Orthorhombic Y3RhO7 from first principles

This crystal was built from Y3IrO7 (C2221) by replacing Ir by Rh.

Method
We optimised the atoms and lattice with plane-wave PBEsol in VASP, keeping the symmetry. We then ran r2SCAN (VASP) on the result. For comparison we relaxed it with the machine-learned potential SevenNet-l3i5.

Computing times, on virtual CPUs of a shared Intel Xeon server
Method | k-points | One run
PBEsol (VASP) | 6×6×5 | not given
r2SCAN (VASP) | 6×6×5 | not given
HSE06 (VASP) | 3×3×3 | not given
SevenNet-l3i5 | n/a | 1.7 s on 1 CPU
PBEsol+DMFT (w2dynamics) | 6×6×6 | 26 min on 8 CPUs
One run is the wall time to compute the 22-atom cell from scratch, at fixed geometry with those k-points, plus any analysis of its bands, orbitals and charges, which differs between methods. DMFT's k-points and times are for primitive cells, which can have fewer atoms, and one run covers its bands and all the iterations of its loop.

PBEsol often misses the gap of magnetic compounds like this one. Bulk Y3RhO7 was computed with parallel spins. At its relaxed geometry under PBEsol, one antiparallel start ends about 20 meV per magnetic atom higher, and no other order was tried.

Structure
The crystal is orthorhombic (C2221). Its primitive cell in extended XYZ format, in Å:
22
Lattice="3.6807 -5.1799 0 3.6807 5.1799 0 0 0 7.3032" pbc="T T T"
O 3.681 -3.828 5.477
O 3.681 3.828 1.826
O 3.681 0.739 5.477
O 3.681 -0.739 1.826
O 3.681 3.768 5.477
O 3.681 -3.768 1.826
O 5.08 -1.299 3.896
O 2.281 1.299 0.244
O 5.08 1.299 3.407
O 2.281 -1.299 7.059
O 5.168 -1.271 7.11
O 2.193 1.271 3.459
O 5.168 1.271 0.193
O 2.193 -1.271 3.844
Y 0.158 0 3.652
Y 7.203 0 0
Y 5.395 -2.394 1.855
Y 1.967 2.394 5.507
Y 5.395 2.394 5.448
Y 1.967 -2.394 1.797
Rh 3.681 0 3.652
Rh 3.68 0 0

Stability
At 0 K, SevenNet-l3i5 finds no imaginary vibration at the zone centre.

Properties
Formation energy (eV/atom): PBEsol gives −2.767, SevenNet-l3i5 gives −2.581
Spin moment per atom (μB): PBEsol gives 0.18, r2SCAN gives 0.18
Volume per atom (Å³): PBEsol gives 12.66, SevenNet-l3i5 gives 13.33
Bulk modulus (GPa): SevenNet-l3i5 gives 136

It has no band gap in PBEsol, and the states at the Fermi level are mainly Rh d and O p. Dynamical mean-field theory (PBEsol+DMFT in w2dynamics; U = 4.5 eV and J = 0.67 eV on Rh d; a static U of 8 eV on O p) describes the paramagnet at 600 K. Such results depend on U and J, and some true Mott insulators stay metals. The paramagnet is a bad metal, in which d electrons of Rh scatter too strongly to form quasiparticles, so it has no mass enhancement. It has unscreened d moments of up to 1.4 μB.